Crystal record: Pt5InAl (P4/mmm)

This crystal was derived from Pt5InSi (P4/mmm) by replacing Si by Al.

How was it computed?
PBE: plane-wave DFT (our DFT code), gave the structure
PET-OMat-S: machine-learned potential, relaxed for itself
r2SCAN: meta-GGA DFT (our DFT code), relaxed for itself
PBEsol: plane-wave DFT (VASP), relaxed for itself

Computing times, on virtual CPUs of a shared Intel Xeon (Granite Rapids) server
Method | k-points | One run
PBE (our DFT code) | 10×10×6 | 2.1 min on 1 CPU
PBEsol (VASP) | 10×10×6 | not given
r2SCAN (our DFT code) | 10×10×6 | 1.7 min on 1 CPU
PET-OMat-S | n/a | under 1 s on 1 CPU
One run is the wall time to compute the 7-atom cell from scratch, at fixed geometry with those k-points, plus any analysis of its bands, orbitals and charges, which differs between methods.

The density of states is a broadened average over interpolated bands, and can be 20% or more from the value at the Fermi level itself.

Where are the atoms?
The crystal is tetragonal (P4/mmm). Its primitive cell in extended XYZ format, in Å:
7
Lattice="4.0218 0 0 0 4.0218 0 0 0 7.2191" pbc="T T T"
Al 0 0 3.61
In 2.011 2.011 0
Pt 0 2.011 2.084
Pt 0 2.011 5.135
Pt 2.011 0 2.084
Pt 2.011 0 5.135
Pt 0 0 0

What does the calculation predict?
Formation energy (eV/atom): PBE gives −0.469, PET-OMat-S gives −0.484, r2SCAN gives −0.542, PBEsol gives −0.454
Volume per atom (Å³): PBE gives 16.68, PET-OMat-S gives 16.68, r2SCAN gives 16.26, PBEsol gives 16.04
Bulk modulus (GPa): PBE gives 180, PET-OMat-S gives 175
Density of states at E_F (states/eV per atom): PBE gives 0.65, r2SCAN gives 0.58, PBEsol gives 0.64
Shear modulus (GPa): PBE gives 56, PET-OMat-S gives 51
Debye temperature from elasticity (K): PBE gives 246, PET-OMat-S gives 236
Highest phonon at Γ (cm⁻¹): PBE gives 359, PET-OMat-S gives 357

It has no band gap in PBE, and the states at the Fermi level are mainly Pt d.

What is known of its stability?
At 0 K, PBE finds no imaginary vibration at the zone centre.